V3RuNi3Si5 (R3m)

The starting structure is that of NiSi2 (Fm-3m), with 3/8 of the Si replaced by V and 1/4 of the Ni replaced by Ru in one ordered arrangement.

How was it computed?
The geometry is from PBEsol (VASP, 500 eV cutoff) under symmetry constraints. Single-point runs followed with r2SCAN (VASP). Values from the machine-learned potential MACE-MPA-0 follow a separate relaxation.

Computing times, on virtual CPUs of a shared Intel Xeon server
Method | k-points | One run
PBEsol (VASP) | 9×9×9 | not given
r2SCAN (VASP) | 9×9×9 | not given
MACE-MPA-0 | n/a | under 1 s on 1 CPU
PBEsol+DMFT (w2dynamics) | 10×10×10 | 21 min on 16 CPUs
One run is the wall time to compute the 12-atom cell from scratch, at fixed geometry with those k-points, plus any analysis of its bands, orbitals and charges, which differs between methods. DMFT's k-points and times are for primitive cells, which can have fewer atoms, and one run covers its bands and all the iterations of its loop.

The density of states is a broadened average over interpolated bands, and can be 20% or more from the value at the Fermi level itself. The spins were started parallel, and another order may lie lower.

What does the calculation predict?
Property | PBEsol | MACE-MPA-0 | r2SCAN
Formation energy (eV/atom) | −0.275 | −0.220 | n/a
Spin moment per atom (μB) | 0.03 | n/a | 0.18
Volume per atom (Å³) | 13.72 | 14.16 | n/a
Bulk modulus (GPa) | n/a | 126 | n/a
Density of states within 0.4 eV of E_F (states/eV per atom) | 0.66 | n/a | 0.46

It has no band gap in PBEsol, and the states at the Fermi level are mainly V d. Dynamical mean-field theory (PBEsol+DMFT in w2dynamics; U = 8.5 eV and J = 0.93 eV on Ni d; U = 4.7 eV and J = 0.62 eV on Ru d; U = 4.9 eV and J = 0.64 eV on V d) describes the paramagnet at 600 K. Such results depend on U and J. The paramagnet is a Fermi liquid. It has a mass enhancement of 1.5 and no large unscreened d moment.

What is known of its stability?
At 0 K, MACE-MPA-0 finds it unstable, with imaginary vibration in a supercell of 48 atoms (down to 59i cm⁻¹).

Where are the atoms?
The crystal is trigonal (R3m). Its primitive cell in extended XYZ format, in Å:
12
Lattice="-1.8981 3.2877 0 1.8981 3.2877 0 1.8981 -1.0959 -13.1957" pbc="T T T"
Si 0 2.192 -1.033
Si 0 4.384 -4.127
Si 0 2.192 -5.795
Si 0 2.192 -10.696
Si 1.898 3.288 -12.206
V 1.898 3.288 -2.532
V 1.898 3.288 -7.36
V 1.898 1.096 -9.032
Ni 0 2.192 -3.388
Ni 0 4.384 -6.43
Ni 1.898 3.288 -9.916
Ru 1.898 3.288 -0.062